Crystal record: AuCu2In4 (C2/m)

The starting structure is a calculated one from the Alexandria database (agm002268151).

Our DFT code relaxed the cell in r2SCAN, with our DFT code's soft PAW datasets, plane waves to 500 eV, Gaussian smearing of 0.1 eV. A copy was also relaxed with PBEsol (our DFT code) and the machine-learned potential PET-MAD-S 1.6.

Computing times, on virtual CPUs of a shared AMD EPYC server
Method | k-points | One run
r2SCAN (our DFT code) | 10×10×4 | 1.9 min on 1 CPU
r2SCAN (VASP) | 10×10×4 | not given
PBEsol (our DFT code) | 10×10×4 | 68 s on 1 CPU
mBEEF (VASP) | 10×10×4 | not given
r2SCAN+SOC (our DFT code) | 10×10×4 | 1.7 min on 2 CPUs
HSE06 (our DFT code) | 10×10×4 | 95 s on 8 CPUs
HISS (our DFT code) | 10×10×4 | 2 min on 8 CPUs
PET-MAD-S 1.6 | n/a | under 1 s on 1 CPU
One run is the wall time to compute the 7-atom cell from scratch, at fixed geometry with those k-points, plus any analysis of its bands, orbitals and charges, which differs between methods.

The relaxed crystal lies within 0.1 Å of the higher symmetry R-3m. In a test of crystals so near a higher symmetry, about one in twenty had stopped over 1 meV per atom short of its minimum. The density of states is a broadened average over interpolated bands, and can be 20% or more from the value at the Fermi level itself.

The crystal is monoclinic, C2/m (No. 12), with a = 7.455 Å, b = 4.322 Å, c = 9.284 Å, β = 105.6°. Its sites are Cu 4i (0.098, 0, 0.292); In 4i (0.200, 0, 0.599), 4i (0.387, 0, 0.160); Au 2a (0, 0, 0).

Property | Method and value
Formation energy (eV/atom) | r2SCAN gives −0.120, PBEsol gives −0.074, PET-MAD-S 1.6 gives −0.112
Volume per atom (Å³) | r2SCAN gives 20.58, PBEsol gives 20.19, PET-MAD-S 1.6 gives 20.66
Bulk modulus (GPa) | PBEsol gives 81, PET-MAD-S 1.6 gives 72
Density of states at E_F (states/eV per atom) | r2SCAN gives 0.36, PBEsol gives 0.37
Shear modulus (GPa) | PBEsol gives 27, PET-MAD-S 1.6 gives 22
Debye temperature from elasticity (K) | PBEsol gives 212, PET-MAD-S 1.6 gives 191
Highest phonon at Γ (cm⁻¹) | PBEsol gives 191, PET-MAD-S 1.6 gives 175

It has no band gap in r2SCAN. It has none in HSE06 or HISS either.

At 0 K, PBEsol finds no imaginary vibration at the zone centre.